Relaxed structures: Sc2Ge2Te5

Biaxial strain was applied to Sc2Ge2Te5 in the (0001) plane. Positive strain is tensile. Indices refer to the conventional cell of the ordered crystal (P-3m1). The atoms and the rest of the lattice relaxed, so that the only stress is the imposed one.

Sc2Ge2Te5 (P-3m1), -1.6% biaxial strain in the (0001) plane, relaxed in rev-vdW-DF2 (VASP):
{"group": "P-3m1", "cell": {"a": 4.102, "c": 17.253}, "sites": [["Ge", "2d", "1/3", "2/3", 0.8983], ["Sc", "2c", 0, 0, 0.3169], ["Te", "1a", 0, 0, 0], ["Te", "2d", "1/3", "2/3", 0.2058], ["Te", "2d", "1/3", "2/3", 0.5932]]}

Sc2Ge2Te5 (P-3m1), -0.8% biaxial strain in the (0001) plane, relaxed in rev-vdW-DF2 (VASP):
{"group": "P-3m1", "cell": {"a": 4.136, "c": 17.156}, "sites": [["Ge", "2d", "1/3", "2/3", 0.8984], ["Sc", "2c", 0, 0, 0.3169], ["Te", "1a", 0, 0, 0], ["Te", "2d", "1/3", "2/3", 0.2057], ["Te", "2d", "1/3", "2/3", 0.5939]]}

Sc2Ge2Te5 (P-3m1), +0.8% biaxial strain in the (0001) plane, relaxed in rev-vdW-DF2 (VASP):
{"group": "P-3m1", "cell": {"a": 4.203, "c": 16.963}, "sites": [["Ge", "2d", "1/3", "2/3", 0.8988], ["Sc", "2c", 0, 0, 0.3167], ["Te", "1a", 0, 0, 0], ["Te", "2d", "1/3", "2/3", 0.2054], ["Te", "2d", "1/3", "2/3", 0.5953]]}

Sc2Ge2Te5 (P-3m1), +1.6% biaxial strain in the (0001) plane, relaxed in rev-vdW-DF2 (VASP):
{"group": "P-3m1", "cell": {"a": 4.236, "c": 16.866}, "sites": [["Ge", "2d", "1/3", "2/3", 0.8991], ["Sc", "2c", 0, 0, 0.3166], ["Te", "1a", 0, 0, 0], ["Te", "2d", "1/3", "2/3", 0.2053], ["Te", "2d", "1/3", "2/3", 0.5961]]}

Sc2Ge2Te5 (P-3m1), +1.6% biaxial strain in the (0001) plane, other dimensions held, relaxed in rev-vdW-DF2 (VASP):
{"group": "P-3m1", "cell": {"a": 4.236, "c": 17.059}, "sites": [["Ge", "2d", "1/3", "2/3", 0.8995], ["Sc", "2c", 0, 0, 0.315], ["Te", "1a", 0, 0, 0], ["Te", "2d", "1/3", "2/3", 0.2042], ["Te", "2d", "1/3", "2/3", 0.5983]]}
